Relaxed structures: SiO2

Shear strain was applied to SiO2 between [100] and [001]. The strain is the decrease of the right angle between them, in hundredths of a radian. Only the atoms relaxed in the strained cells.

SiO2 (I-42d), relaxed in SG4 (VASP):
{"group": "I-42d", "cell": {"a": 5.036, "c": 7.355}, "sites": [["O", "8d", 0.0855, 0.75, 0.125], ["Si", "4a", 0, 0, 0]]}

SiO2 (I-42d), relaxed in revPBE0 (VASP):
{"group": "I-42d", "cell": {"a": 5.065, "c": 7.359}, "sites": [["O", "8d", 0.0764, 0.75, 0.125], ["Si", "4a", 0, 0, 0]]}
